Orthorhombic AlB3N2P2 from first principles

The starting structure is that of BN (F-43m), with 1/2 of the N replaced by P and 1/4 of the B replaced by Al in one ordered arrangement.

Method
The geometry is from PBEsol (VASP, 520 eV cutoff) under symmetry constraints. Values from the machine-learned potential PET-MAD-S 1.6 follow a separate relaxation.

Computing times, on virtual CPUs of a shared server
Method | k-points | One run
PBEsol (VASP) | 13×8×8 | 4.8 min on 1 CPU
PET-MAD-S 1.6 | n/a | under 1 s on 1 CPU
One run is the wall time to compute the 8-atom cell from scratch, at fixed geometry with those k-points, plus any analysis of its bands, orbitals and charges, which differs between methods.

A machine-learned potential finds that this structure, once disturbed, distorts and gains at least 150 meV per atom. The formation energy's elemental references include orthorhombic P.

Structure
The crystal is orthorhombic (Amm2). Its primitive cell in extended XYZ format, in Å:
8
Lattice="3.0747 0 0 0 2.9932 4.4183 0 -2.9932 4.4183" pbc="T T T"
B 0 1.536 2.383
B 0 -1.536 2.383
B 1.537 0 4.278
N 0 0 7.556
N 0 0 3.361
Al 1.537 0 8.527
P 1.537 -1.427 5.638
P 1.537 1.427 5.638

Al has 2 N at 1.82 and 2 P at 2.19 Å; B has 2 N at 1.64 to 1.82 and 2 P at 1.93 to 1.97 Å.

Properties
Formation energy (eV/atom): PBEsol gives −0.234, PET-MAD-S 1.6 gives −0.241
Volume per atom (Å³): PBEsol gives 10.17, PET-MAD-S 1.6 gives 10.10
Bulk modulus (GPa): PET-MAD-S 1.6 gives 164

It has no band gap in PBEsol. The tight-binding model GFN1-xTB disagrees on the band gap, giving 0.57 eV.

Stability
At 0 K, PET-MAD-S 1.6 finds no imaginary vibration in a supercell of 64 atoms.